Relaxed structures: Sc3IrO

One point defect at a time was put into Sc3IrO: O vacancy; Sc vacancy (15-fold site); Ir-on-Sc antisite (15-fold site). The perfect cell has 30 atoms. Its lattice was held, and the atoms relaxed.

A neutral O vacancy in Sc3IrO (Cmcm), 30-atom cell, relaxed in r2SCAN:
{"group": "C2/m", "cell": {"a": 11.517, "b": 9.902, "c": 8.477, "beta": 90.0}, "sites": [["Ir", "4i", 0.2427, 0.5, 0.2458], ["Ir", "8j", 0.2399, 0.1662, 0.2504], ["O", "2c", 0, 0, 0.5], ["O", "4g", 0, 0.3378, 0], ["O", "4h", 0, 0.3341, 0.5], ["Sc", "4i", 0.0565, 0, 0.2553], ["Sc", "4i", 0.1338, 0.5, 0.5602], ["Sc", "4i", 0.1338, 0.5, 0.9409], ["Sc", "8j", 0.0544, 0.3343, 0.2505], ["Sc", "8j", 0.1335, 0.1675, 0.5615], ["Sc", "8j", 0.1349, 0.1718, 0.9406]]}

A neutral O vacancy in Sc3IrO (Cmcm), 30-atom cell, relaxed in PBEsol:
{"group": "C2/m", "cell": {"a": 11.452, "b": 9.766, "c": 8.414, "beta": 90.0}, "sites": [["Ir", "4i", 0.2441, 0.5, 0.2465], ["Ir", "8j", 0.2414, 0.1659, 0.2495], ["O", "2c", 0, 0, 0.5], ["O", "4g", 0, 0.3367, 0], ["O", "4h", 0, 0.3342, 0.5], ["Sc", "4i", 0.0553, 0, 0.2548], ["Sc", "4i", 0.1331, 0.5, 0.9436], ["Sc", "4i", 0.1338, 0.5, 0.5574], ["Sc", "8j", 0.0531, 0.334, 0.2505], ["Sc", "8j", 0.1328, 0.1675, 0.5591], ["Sc", "8j", 0.1347, 0.1715, 0.9428]]}
